Ba2SbI (P4/mmm)

Ba2SbI was derived from Pb2AsCl (Pmm2; itself made from PbS by substitution) by replacing As by Sb, then replacing Cl by I, then replacing Pb by Ba.

VASP relaxed the cell in PBE, with PBE PAW potentials (Sb, I, Ba_sv), a 450 eV cutoff, Gaussian smearing of 0.1 eV. A copy was also relaxed with the machine-learned potential PET-MAD-S 1.6.

Computing times, on virtual CPUs of a shared server
Method | k-points | One run
PBE (VASP) | 8×6×8 | 2.1 min on 1 CPU
PET-MAD-S 1.6 | n/a | under 1 s on 1 CPU
One run is the wall time to compute the 4-atom cell from scratch, at fixed geometry with those k-points, plus any analysis of its bands, orbitals and charges, which differs between methods.

The density of states is a broadened average over interpolated bands, and can be 20% or more from the value at the Fermi level itself. The formation energy's elemental references include the I2 molecule. The Fermi velocity is from interpolated bands, which at times puts it 10 to 20% too low.

The crystal is tetragonal (P4/mmm). Its primitive cell in POSCAR format:
Ba2SbI
1.0
5.0749 0 0
0 7.0153 0
0 0 5.0749
I Sb Ba
1 1 2
Direct
0 0.5 0.25
0.5 0 0.75
0 0 0.25
0.5 0.5 0.75

Property | PBE | PET-MAD-S 1.6
Formation energy (eV/atom) | −1.364 | −1.677
Volume per atom (Å³) | 45.17 | 44.13
Bulk modulus (GPa) | n/a | 28
Density of states at E_F (states/eV per atom) | 0.17 | n/a
Highest phonon at Γ (cm⁻¹) | n/a | 116
Mean Fermi velocity (10⁵ m/s) | 3.1 | n/a

It has no band gap in PBE, and the states at the Fermi level are mainly Ba d and Sb p.

At 0 K, local-orbital PBE in the program CP2K finds no imaginary vibration at the zone centre.